Relaxed structures: ScNiSn

In ScNiSn, every Ni atom was replaced by Pd or Ir. Each began in the structure of ScNiSn, and the atoms and the lattice relaxed within its symmetry.

ScNiSn (F-43m), relaxed in rev-vdW-DF2 (VASP):
{"group": "F-43m", "cell": {"a": 6.133}, "sites": [["Ni", "4c", 0.25, 0.25, 0.25], ["Sc", "4a", 0, 0, 0], ["Sn", "4b", 0, 0, 0.5]]}

ScNiSn (F-43m), relaxed in vdW-DF3-opt1 (Quantum ESPRESSO):
{"group": "F-43m", "cell": {"a": 6.078}, "sites": [["Ni", "4c", 0.25, 0.25, 0.25], ["Sc", "4a", 0, 0, 0], ["Sn", "4b", 0, 0, 0.5]]}

ScNiSn (F-43m), relaxed in r2SCAN+rVV10 (our DFT code):
{"group": "F-43m", "cell": {"a": 6.111}, "sites": [["Ni", "4c", 0.25, 0.25, 0.25], ["Sc", "4a", 0, 0, 0], ["Sn", "4b", 0, 0, 0.5]]}

ScNiSn (F-43m), relaxed in HSE06 (our DFT code):
{"group": "F-43m", "cell": {"a": 6.131}, "sites": [["Ni", "4c", 0.25, 0.25, 0.25], ["Sc", "4a", 0, 0, 0], ["Sn", "4b", 0, 0, 0.5]]}

ScPdSn (F-43m), relaxed in rev-vdW-DF2 (VASP):
{"group": "F-43m", "cell": {"a": 6.367}, "sites": [["Pd", "4c", 0.25, 0.25, 0.25], ["Sc", "4a", 0, 0, 0], ["Sn", "4b", 0, 0, 0.5]]}

ScPdSn (F-43m), relaxed in vdW-DF3-opt1 (Quantum ESPRESSO):
{"group": "F-43m", "cell": {"a": 6.33}, "sites": [["Pd", "4c", 0.25, 0.25, 0.25], ["Sc", "4a", 0, 0, 0], ["Sn", "4b", 0, 0, 0.5]]}

ScPdSn (F-43m), relaxed in r2SCAN+rVV10 (our DFT code):
{"group": "F-43m", "cell": {"a": 6.348}, "sites": [["Pd", "4c", 0.25, 0.25, 0.25], ["Sc", "4a", 0, 0, 0], ["Sn", "4b", 0, 0, 0.5]]}

ScPdSn (F-43m), relaxed in HSE06 (our DFT code):
{"group": "F-43m", "cell": {"a": 6.37}, "sites": [["Pd", "4c", 0.25, 0.25, 0.25], ["Sc", "4a", 0, 0, 0], ["Sn", "4b", 0, 0, 0.5]]}

ScIrSn (F-43m), relaxed in rev-vdW-DF2 (VASP):
{"group": "F-43m", "cell": {"a": 6.342}, "sites": [["Ir", "4c", 0.25, 0.25, 0.25], ["Sc", "4a", 0, 0, 0], ["Sn", "4b", 0, 0, 0.5]]}

ScIrSn (F-43m), relaxed in vdW-DF3-opt1 (Quantum ESPRESSO):
{"group": "F-43m", "cell": {"a": 6.304}, "sites": [["Ir", "4c", 0.25, 0.25, 0.25], ["Sc", "4a", 0, 0, 0], ["Sn", "4b", 0, 0, 0.5]]}

ScIrSn (F-43m), relaxed in r2SCAN+rVV10 (our DFT code):
{"group": "F-43m", "cell": {"a": 6.318}, "sites": [["Ir", "4c", 0.25, 0.25, 0.25], ["Sc", "4a", 0, 0, 0], ["Sn", "4b", 0, 0, 0.5]]}

ScIrSn (F-43m), relaxed in HSE06 (our DFT code):
{"group": "F-43m", "cell": {"a": 6.33}, "sites": [["Ir", "4c", 0.25, 0.25, 0.25], ["Sc", "4a", 0, 0, 0], ["Sn", "4b", 0, 0, 0.5]]}

ScPdSn (F-43m), held on the lattice of ScNiSn, relaxed in rev-vdW-DF2 (VASP):
{"group": "F-43m", "cell": {"a": 6.133}, "sites": [["Pd", "4c", 0.25, 0.25, 0.25], ["Sc", "4a", 0, 0, 0], ["Sn", "4b", 0, 0, 0.5]]}

ScPdSn (F-43m), held on the lattice of ScNiSn, relaxed in vdW-DF3-opt1 (Quantum ESPRESSO):
{"group": "F-43m", "cell": {"a": 6.078}, "sites": [["Pd", "4c", 0.25, 0.25, 0.25], ["Sc", "4a", 0, 0, 0], ["Sn", "4b", 0, 0, 0.5]]}

ScPdSn (F-43m), held on the lattice of ScNiSn, relaxed in r2SCAN+rVV10 (our DFT code):
{"group": "F-43m", "cell": {"a": 6.112}, "sites": [["Pd", "4c", 0.25, 0.25, 0.25], ["Sc", "4a", 0, 0, 0], ["Sn", "4b", 0, 0, 0.5]]}

ScPdSn (F-43m), held on the lattice of ScNiSn, relaxed in HSE06 (our DFT code):
{"group": "F-43m", "cell": {"a": 6.131}, "sites": [["Pd", "4c", 0.25, 0.25, 0.25], ["Sc", "4a", 0, 0, 0], ["Sn", "4b", 0, 0, 0.5]]}
